Relaxed structures: HfSn3O8

One point defect at a time was put into HfSn3O8: O vacancy (site 1 of 4); O vacancy (site 2 of 4); Sn vacancy (site 3 of 3). The perfect cell has 24 atoms. Its lattice was held, and the atoms relaxed.

A neutral O vacancy (site 1 of 4) in HfSn3O8 (Pmmm), 24-atom cell, relaxed in r2SCAN (VASP):
23
Lattice="6.4039 0 0 0 -6.7825 0 -3.202 0 -6.7552" pbc="T T T"
O -3.164 -5.47 -6.71
O -0.038 -5.47 -6.71
Hf -0.007 -3.391 -6.724
Hf 3.209 -3.391 -6.724
O -3.164 -1.313 -6.71
O -0.038 -1.313 -6.71
Sn 1.601 0 -6.738
O -1.601 -3.391 -5.416
O 1.601 -3.391 -5.427
O 1.601 0 -4.724
Sn -0.081 0 -3.478
Sn 3.283 0 -3.478
O -0.005 -4.7 -3.366
O 3.207 -4.7 -3.366
Sn 1.601 -3.391 -3.358
O -0.005 -2.082 -3.366
O 3.207 -2.082 -3.366
Sn 4.803 -3.391 -3.345
O 1.601 0 -2.185
O 4.803 0 -1.997
O 1.601 -3.391 -1.291
O 4.803 -3.391 -1.278
Sn 1.601 0 -0.177

A neutral O vacancy (site 1 of 4) in HfSn3O8 (Pmmm), 24-atom cell, relaxed in PBEsol (VASP):
23
Lattice="6.4092 0 0 0 -6.7904 0 -3.2046 0 -6.7622" pbc="T T T"
O -3.163 -5.474 -6.709
O -0.042 -5.474 -6.709
Hf -0.007 -3.395 -6.732
Hf 3.212 -3.395 -6.732
O -3.163 -1.317 -6.709
O -0.042 -1.317 -6.709
Sn 1.602 0 -6.743
O -1.602 -3.395 -5.428
O 1.602 -3.395 -5.44
O 1.602 0 -4.727
Sn -0.08 0 -3.482
Sn 3.285 0 -3.482
O -0.006 -4.705 -3.371
O 3.21 -4.705 -3.371
Sn 1.602 -3.395 -3.364
O -0.006 -2.085 -3.371
O 3.21 -2.085 -3.371
Sn 4.807 -3.395 -3.35
O 1.602 0 -2.195
O 4.807 0 -2.001
O 1.602 -3.395 -1.287
O 4.807 -3.395 -1.274
Sn 1.602 0 -0.186

A neutral O vacancy (site 2 of 4) in HfSn3O8 (Pmmm), 24-atom cell, relaxed in r2SCAN (VASP):
{"group": "Cmm2", "cell": {"a": 6.404, "b": 13.51, "c": 6.783}, "sites": [["Hf", "4e", 0, 0.2529, 0.4997], ["O", "2a", 0, 0, 0.7034], ["O", "2b", 0, 0.5, 0.3022], ["O", "2b", 0, 0.5, 0.6887], ["O", "4e", 0, 0.2493, 0.194], ["O", "4e", 0, 0.2517, 0.8055], ["O", "8f", 0.2449, 0.1532, 0.4975], ["O", "8f", 0.2493, 0.4024, 0.0037], ["Sn", "2a", 0, 0, 0.0116], ["Sn", "2b", 0, 0.5, 0.9953], ["Sn", "4c", 0.25, 0.25, 0.0001], ["Sn", "4d", 0.2434, 0, 0.495]]}

A neutral O vacancy (site 2 of 4) in HfSn3O8 (Pmmm), 24-atom cell, relaxed in PBEsol (VASP):
{"group": "Cmm2", "cell": {"a": 6.409, "b": 13.524, "c": 6.79}, "sites": [["Hf", "4e", 0, 0.2468, 0.5004], ["O", "2a", 0, 0, 0.3118], ["O", "2a", 0, 0, 0.6978], ["O", "2b", 0, 0.5, 0.2973], ["O", "4e", 0, 0.2481, 0.1948], ["O", "4e", 0, 0.2506, 0.8055], ["O", "8f", 0.2442, 0.3463, 0.5028], ["O", "8f", 0.2496, 0.0974, 0.995], ["Sn", "2a", 0, 0, 0.0048], ["Sn", "2b", 0, 0.5, 0.9909], ["Sn", "4c", 0.25, 0.25, 0.9997], ["Sn", "4d", 0.2435, 0.5, 0.5055]]}

A neutral Sn vacancy (site 3 of 3) in HfSn3O8 (Pmmm), 24-atom cell, spin-polarized, relaxed in r2SCAN (VASP):
{"group": "Cmmm", "cell": {"a": 6.404, "b": 13.51, "c": 6.783}, "sites": [["Hf", "4f", 0.25, 0.25, 0.5], ["O", "4i", 0, 0.0978, 0], ["O", "4i", 0, 0.4032, 0], ["O", "4j", 0, 0.153, 0.5], ["O", "4j", 0, 0.3431, 0.5], ["O", "8m", 0.25, 0.25, 0.1928], ["O", "8o", 0.2287, 0, 0.2955], ["Sn", "2d", 0, 0, 0.5], ["Sn", "4g", 0.2464, 0.5, 0], ["Sn", "4i", 0, 0.2518, 0]]}

A neutral Sn vacancy (site 3 of 3) in HfSn3O8 (Pmmm), 24-atom cell, spin-polarized, relaxed in PBEsol (VASP):
{"group": "Cmmm", "cell": {"a": 6.409, "b": 13.524, "c": 6.79}, "sites": [["Hf", "4f", 0.25, 0.25, 0.5], ["O", "4i", 0, 0.0968, 0], ["O", "4i", 0, 0.4013, 0], ["O", "4j", 0, 0.1575, 0.5], ["O", "4j", 0, 0.3474, 0.5], ["O", "8m", 0.25, 0.25, 0.1938], ["O", "8o", 0.2341, 0.5, 0.298], ["Sn", "2c", 0, 0.5, 0.5], ["Sn", "4g", 0.2484, 0, 0], ["Sn", "4i", 0, 0.2481, 0]]}
